Relaxed structures: Sc4C3N

One point defect at a time was put into Sc4C3N: C vacancy; C interstitial. The perfect cell has 32 atoms. Its lattice was held, and the atoms relaxed.

A neutral C vacancy in Sc4C3N (Pm-3m), 32-atom cell, relaxed in PBEsol (VASP):
{"group": "I4/mmm", "cell": {"a": 9.194, "c": 9.194}, "sites": [["C", "2b", 0, 0, 0.5], ["C", "4c", 0, 0.5, 0], ["C", "16n", 0, 0.2471, 0.2481], ["N", "8h", 0.2466, 0.2466, 0], ["Sc", "4d", 0, 0.5, 0.25], ["Sc", "4e", 0, 0, 0.2609], ["Sc", "8f", 0.25, 0.25, 0.25], ["Sc", "8i", 0, 0.2618, 0], ["Sc", "8j", 0, 0.25, 0.5]]}

A neutral C interstitial in Sc4C3N (Pm-3m), 32-atom cell, relaxed in PBEsol (VASP):
{"group": "R3m", "cell": {"a": 13.003, "c": 7.963}, "sites": [["C", "3a", 0, 0, 0.5497], ["C", "9b", 0.0885, 0.1771, 0.9223], ["C", "9b", 0.1327, 0.0663, 0.579], ["C", "18c", 0.0016, 0.254, 0.2478], ["N", "3a", 0, 0, 0.2192], ["N", "9b", 0.1669, 0.3339, 0.5752], ["Sc", "3a", 0, 0, 0.8112], ["Sc", "9b", 0.0893, 0.1787, 0.4035], ["Sc", "9b", 0.1696, 0.3393, 0.0815], ["Sc", "9b", 0.1712, 0.0856, 0.0862], ["Sc", "18c", 0.0028, 0.2493, 0.7483]]}
